Crystal record: Sr2Ir2GaGe (P4mm)

The starting structure is a calculated one from the Open Quantum Materials Database.

How was it computed?
The geometry is from r2SCAN (our DFT code, 500 eV cutoff) under symmetry constraints. Values from PBEsol (our DFT code) follow a separate relaxation.

Computing times, on virtual CPUs of a shared AMD EPYC server
Method | k-points | One run
r2SCAN (our DFT code) | 9×9×5 | 53 s on 1 CPU
PBEsol (our DFT code) | 9×9×5 | 62 s on 1 CPU
MS2 (GPAW) | 9×9×5 | not given
HSE06 (our DFT code) | 7×7×4 | 43 s on 4 CPUs
One run is the wall time to compute the 6-atom cell from scratch, at fixed geometry with those k-points, plus any analysis of its bands, orbitals and charges, which differs between methods.

The plasma energy is the unscreened one, from the bands' slopes on the Fermi surface, which was sampled on a fine grid of its own, and not on the k-mesh. It is not the plasmon's energy, which is shifted by transitions between bands. Among metals that have been measured, Drude fits to optical data mostly come within 10% of such values for simple and noble metals. They are up to about 40% lower for transition metals and their compounds, and lower still for strongly correlated ones. The mean over directions is a root mean square. Spin-orbit coupling can matter with Ir: in tests on metals with 5d elements, it lowered the plasma energy by 5% typically and 17% at most. The resistivity is only the part that phonons cause in a perfect, ordered crystal, by the Boltzmann equation with harmonic phonons and no thermal expansion. In tests, half of 74 compounds measured 1.1 to 2 times r2SCAN's value, or 1.2 to 2.1 times PBEsol's, in part from their defects. A quarter measured more, carbides often several times as much, and a few about a third less than was computed. Spin-orbit coupling is left out, and can matter with Ir: in tests with Ta, W, Re, Ir and Pt, leaving it out put the resistivity 4 to 36% low. The mean over directions is the inverse of the mean conductivity, and is near a polycrystal's value.

What does the calculation predict?
Formation energy (eV/atom): r2SCAN gives −0.635, PBEsol gives −0.560
Volume per atom (Å³): r2SCAN gives 23.34, PBEsol gives 22.67
Resistivity from phonons at 300 K (mean over directions), in μΩ cm: r2SCAN gives 40.2, PBEsol gives 35.1
Drude plasma energy (mean over directions), in eV: r2SCAN gives 3.10, PBEsol gives 3.20

It has no band gap in r2SCAN. It has none in HSE06 either. TM in the program VASP has no result, as its relaxation didn't settle in 14 steps.

What is known of its stability?
At 0 K, r2SCAN finds no imaginary vibration in a supercell of 108 atoms.

Where are the atoms?
The crystal is tetragonal (P4mm). Its primitive cell in fractional coordinates:
a, b, c = 4.299, 4.299, 7.58 Å; α, β, γ = 90°, 90°, 90°
Ga 0 0 0.5075
Ge 0.5 0.5 0.85
Sr 0 0 0.9944
Sr 0.5 0.5 0.3668
Ir 0.5 0 0.6842
Ir 0 0.5 0.6842